Computed properties of Cu9Co2Sb (P-3m1)

This crystal was modelled from Ni3Sn (Pm-3m) by replacing Sn by Sb, then replacing Ni by Cu, then replacing 66.7% of the Sb by Co in an ordered pattern.

Structure relaxed by r2SCAN in the program VASP. Relaxed separately: PBEsol (VASP).

Computing times, on virtual CPUs of a shared Intel Xeon server
Method | k-points | One run
r2SCAN (VASP) | 7×7×5 | not given
PBEsol (VASP) | 7×7×5 | not given
TM (VASP) | 7×7×5 | not given
PBEsol+DMFT (w2dynamics) | 8×8×6 | 6.7 min on 16 CPUs
One run is the wall time to compute the 12-atom cell from scratch, at fixed geometry with those k-points, plus any analysis of its bands, orbitals and charges, which differs between methods. DMFT's k-points and times are for primitive cells, which can have fewer atoms, and one run covers its bands and all the iterations of its loop.

r2SCAN tends to overstate a metal's moments. Bulk Cu9Co2Sb was computed with parallel spins. At its relaxed geometry under PBEsol, one antiparallel start ends about 25 meV per magnetic atom lower, so the moment, gap and stability given are not the ground state's. That test may not hold for r2SCAN, which finds much larger moments. The k-mesh alone changes the proportions of a cell here by 0.8%, so axial ratios and single lattice constants are uncertain by about that much.

The crystal is trigonal (P-3m1). Its primitive cell in extended XYZ format, in Å:
12
Lattice="3.6978 0 3.6978 0 3.6978 3.6978 -3.6576 -3.6576 3.6576" pbc="T T T"
Cu -0.002 1.791 1.907
Cu 0.015 1.92 5.475
Cu 0.027 -1.822 5.52
Cu 1.791 -0.002 1.907
Cu 1.92 0.015 5.475
Cu -1.822 0.027 5.52
Cu -1.822 -1.822 3.671
Cu 1.791 1.791 3.7
Cu 1.92 1.92 7.381
Co -3.653 -3.653 3.653
Co 0.009 0.009 3.688
Sb 0.027 0.027 7.369

Formation energy (eV/atom): r2SCAN gives 0.140, PBEsol gives 0.170
Spin moment per atom (μB): r2SCAN gives 0.33, PBEsol gives 0.17
Volume per atom (Å³): r2SCAN gives 12.50, PBEsol gives 12.06

It has no band gap in r2SCAN, and the states at the Fermi level are mainly Cu d and Co d. Dynamical mean-field theory (PBEsol+DMFT in w2dynamics; U = 7.3 eV and J = 0.88 eV on Co d; a static U of 2 eV on Sb p) describes the paramagnet at 600 K. Such results depend on U and J, and some true Mott insulators stay metals. The paramagnet is a metal whose quasiparticles are damped, so its mass enhancement is rough. It has a mass enhancement of 3.9 and unscreened d moments of up to 1.3 μB.

At 0 K, the machine-learned potential MACE-MPA-0 finds no imaginary vibration in a supercell of 48 atoms. In r2SCAN it is unstable against its elements.